Computed properties of MgNi2Zn3 (P6/mmm)

MgNi2Zn3 was built from MgPd2Zn3 (P6/mmm) by replacing Pd by Ni.

The geometry is from r2SCAN (our DFT code, 500 eV cutoff) under symmetry constraints. Values from the hybrid HSE06 (our DFT code), PBEsol (our DFT code) and the machine-learned potential PET-OMat-S follow a separate relaxation.

Computing times, on virtual CPUs of a shared AMD EPYC server
Method | k-points | One run
r2SCAN (our DFT code) | 9×9×9 | 36 s on 1 CPU
PBEsol (our DFT code) | 9×9×9 | 30 s on 1 CPU
r2SCAN+rVV10 (VASP) | 9×9×9 | not given
mBEEF (VASP) | 9×9×9 | not given
HSE06 (our DFT code) | 7×7×7 | 31 s on 4 CPUs
HISS (our DFT code) | 7×7×7 | 32 s on 4 CPUs
PET-OMat-S | n/a | under 1 s on 1 CPU
PBEsol+DMFT (w2dynamics) | 12×12×12 | not given
One run is the wall time to compute the 6-atom cell from scratch, at fixed geometry with those k-points, plus any analysis of its bands, orbitals and charges, which differs between methods. DMFT's k-points and times are for primitive cells, which can have fewer atoms, and one run covers its bands and all the iterations of its loop.

The properties listed below are for a state with no moment on Ni. HSE06 tends to make a metal's bands too wide and its moments too large, so a GGA is often nearer to measurement. The density of states is a broadened average over interpolated bands, and can be 20% or more from the value at the Fermi level itself.

Property | Method and value
Formation energy (eV/atom) | r2SCAN gives −0.182, HSE06 gives −0.172, PBEsol gives −0.192, PET-OMat-S gives −0.191
Volume per atom (Å³) | r2SCAN gives 14.09, HSE06 gives 14.49, PBEsol gives 13.97, PET-OMat-S gives 14.66
Bulk modulus (GPa) | HSE06 gives 101, PBEsol gives 115, PET-OMat-S gives 97
Density of states at E_F (states/eV per atom) | r2SCAN gives 0.40, HSE06 gives 0.37, PBEsol gives 0.42
Shear modulus (GPa) | HSE06 gives 46, PBEsol gives 55, PET-OMat-S gives 44
Debye temperature from elasticity (K) | HSE06 gives 366, PBEsol gives 397, PET-OMat-S gives 356
Highest phonon at Γ (cm⁻¹) | r2SCAN gives 323, HSE06 gives 312, PBEsol gives 326, PET-OMat-S gives 308

It has no band gap in r2SCAN, and the states at the Fermi level are mainly Ni d and Zn p. It has none in HSE06 or HISS either. Dynamical mean-field theory (PBEsol+DMFT in w2dynamics; U = 8.5 eV and J = 0.93 eV on Ni d) describes the paramagnet at 600 K. Such results depend on U and J. The paramagnet is a Fermi liquid. It has a mass enhancement of 1.2 and no large unscreened d moment.

At 0 K, r2SCAN finds no imaginary vibration at the zone centre, though PET-OMat-S finds a vibration that is very soft or unstable.

The crystal is hexagonal (P6/mmm). Its primitive cell in fractional coordinates:
a, b, c = 4.939, 4.939, 4 Å; α, β, γ = 90°, 90°, 120°
Mg 0 0 0
Zn 0.5 0 0.5
Zn 0.5 0.5 0.5
Zn 0 0.5 0.5
Ni 0.3333 0.6667 0
Ni 0.6667 0.3333 0